Relaxed structures: NaCrSe2

Hydrostatic pressure was applied to NaCrSe2. The atoms and the lattice relaxed at each pressure.

NaCrSe2 (C2/m), at 1 GPa, spin-polarized, not the ground state, relaxed in PBE (Quantum ESPRESSO):
{"group": "C2/m", "cell": {"a": 6.417, "b": 3.752, "c": 7.187, "beta": 107.75}, "sites": [["Cr", "2a", 0, 0, 0], ["Na", "2d", 0, 0.5, 0.5], ["Se", "4i", 0.2335, 0.5, 0.202]]}

NaCrSe2 (C2/m), at 2 GPa, spin-polarized, not the ground state, relaxed in PBE (Quantum ESPRESSO):
{"group": "C2/m", "cell": {"a": 6.379, "b": 3.734, "c": 7.135, "beta": 107.82}, "sites": [["Cr", "2a", 0, 0, 0], ["Na", "2d", 0, 0.5, 0.5], ["Se", "4i", 0.234, 0.5, 0.2037]]}

NaCrSe2 (C2/m), at 3 GPa, spin-polarized, not the ground state, relaxed in PBE (Quantum ESPRESSO):
{"group": "C2/m", "cell": {"a": 6.343, "b": 3.716, "c": 7.086, "beta": 107.88}, "sites": [["Cr", "2a", 0, 0, 0], ["Na", "2d", 0, 0.5, 0.5], ["Se", "4i", 0.2346, 0.5, 0.2052]]}
